Relaxed structures: Ge3Si

In Ge3Si, every Si atom was replaced by C or Sn. Each began in the structure of Ge3Si, and the atoms and the lattice relaxed within its symmetry.

Ge3Si (Cm), relaxed in PBEsol (GPAW):
{"group": "Cm", "cell": {"a": 17.302, "b": 3.975, "c": 7.949, "beta": 103.28}, "sites": [["Ge", "2a", 0.0017, 0, 0.0006], ["Ge", "2a", 0.0833, 0.5, 0.5417], ["Ge", "2a", 0.1663, 0.5, 0.8367], ["Ge", "2a", 0.1667, 0.5, 0.3298], ["Ge", "2a", 0.2515, 0, 0.877], ["Ge", "2a", 0.2523, 0, 0.3749], ["Ge", "2a", 0.4143, 0.5, 0.7087], ["Ge", "2a", 0.4151, 0.5, 0.206], ["Ge", "2a", 0.4987, 0.5, 0.4996], ["Si", "2a", 0.0834, 0.5, 0.0417], ["Si", "2a", 0.3327, 0, 0.6673], ["Si", "2a", 0.3339, 0, 0.166]]}

Ge3C (Cm), relaxed in PBEsol (GPAW):
{"group": "Cm", "cell": {"a": 16.067, "b": 3.562, "c": 7.33, "beta": 103.09}, "sites": [["C", "2a", 0.0849, 0.5, 0.0404], ["C", "2a", 0.3282, 0, 0.6752], ["C", "2a", 0.338, 0, 0.1563], ["Ge", "2a", 0.0136, 0, 0.0068], ["Ge", "2a", 0.0849, 0.5, 0.5409], ["Ge", "2a", 0.1623, 0.5, 0.8601], ["Ge", "2a", 0.1646, 0.5, 0.2989], ["Ge", "2a", 0.2635, 0, 0.8911], ["Ge", "2a", 0.2694, 0, 0.3719], ["Ge", "2a", 0.3985, 0.5, 0.7182], ["Ge", "2a", 0.4062, 0.5, 0.1906], ["Ge", "2a", 0.486, 0.5, 0.4998]]}

Ge3Sn (Cm), relaxed in PBEsol (GPAW):
{"group": "Cm", "cell": {"a": 18.222, "b": 4.168, "c": 8.346, "beta": 103.17}, "sites": [["Ge", "2a", 0.0045, 0, 0.5013], ["Ge", "2a", 0.0836, 0.5, 0.5418], ["Ge", "2a", 0.166, 0.5, 0.3439], ["Ge", "2a", 0.1671, 0.5, 0.8223], ["Ge", "2a", 0.243, 0, 0.3766], ["Ge", "2a", 0.2454, 0, 0.8675], ["Ge", "2a", 0.421, 0.5, 0.2154], ["Ge", "2a", 0.4241, 0.5, 0.7078], ["Ge", "2a", 0.4952, 0.5, 0.999], ["Sn", "2a", 0.0834, 0.5, 0.0417], ["Sn", "2a", 0.3309, 0, 0.168], ["Sn", "2a", 0.3356, 0, 0.6646]]}
